Relaxed structures: Ca2Pb3Sn3

Biaxial strain was applied to Ca2Pb3Sn3 in the (001) plane. Positive strain is tensile. The atoms and the rest of the lattice relaxed, so that the only stress is the imposed one.

Ca2Pb3Sn3 (P-4m2), -1.5% biaxial strain in the (001) plane, relaxed in PBEsol (VASP):
{"group": "P-4m2", "cell": {"a": 4.721, "c": 9.709}, "sites": [["Ca", "1a", 0, 0, 0], ["Ca", "1d", 0, 0, 0.5], ["Pb", "1b", 0.5, 0.5, 0], ["Pb", "2g", 0, 0.5, 0.253], ["Sn", "1c", 0.5, 0.5, 0.5], ["Sn", "2g", 0, 0.5, 0.7464]]}

Ca2Pb3Sn3 (P-4m2), -0.75% biaxial strain in the (001) plane, relaxed in PBEsol (VASP):
{"group": "P-4m2", "cell": {"a": 4.757, "c": 9.611}, "sites": [["Ca", "1a", 0, 0, 0], ["Ca", "1d", 0, 0, 0.5], ["Pb", "1b", 0.5, 0.5, 0], ["Pb", "2g", 0, 0.5, 0.2529], ["Sn", "1c", 0.5, 0.5, 0.5], ["Sn", "2g", 0, 0.5, 0.7466]]}

Ca2Pb3Sn3 (P-4m2), +0.75% biaxial strain in the (001) plane, relaxed in PBEsol (VASP):
{"group": "P-4m2", "cell": {"a": 4.829, "c": 9.442}, "sites": [["Ca", "1a", 0, 0, 0], ["Ca", "1d", 0, 0, 0.5], ["Pb", "1b", 0.5, 0.5, 0], ["Pb", "2g", 0, 0.5, 0.2528], ["Sn", "1c", 0.5, 0.5, 0.5], ["Sn", "2g", 0, 0.5, 0.7464]]}

Ca2Pb3Sn3 (P-4m2), +1.5% biaxial strain in the (001) plane, relaxed in PBEsol (VASP):
{"group": "P-4m2", "cell": {"a": 4.865, "c": 9.361}, "sites": [["Ca", "1a", 0, 0, 0], ["Ca", "1d", 0, 0, 0.5], ["Pb", "1b", 0.5, 0.5, 0], ["Pb", "2g", 0, 0.5, 0.2528], ["Sn", "1c", 0.5, 0.5, 0.5], ["Sn", "2g", 0, 0.5, 0.7464]]}

Ca2Pb3Sn3 (P-4m2), +1.5% biaxial strain in the (001) plane, other dimensions held, relaxed in PBEsol (VASP):
{"group": "P-4m2", "cell": {"a": 4.865, "c": 9.524}, "sites": [["Ca", "1a", 0, 0, 0], ["Ca", "1d", 0, 0, 0.5], ["Pb", "1b", 0.5, 0.5, 0], ["Pb", "2g", 0, 0.5, 0.2528], ["Sn", "1c", 0.5, 0.5, 0.5], ["Sn", "2g", 0, 0.5, 0.7466]]}
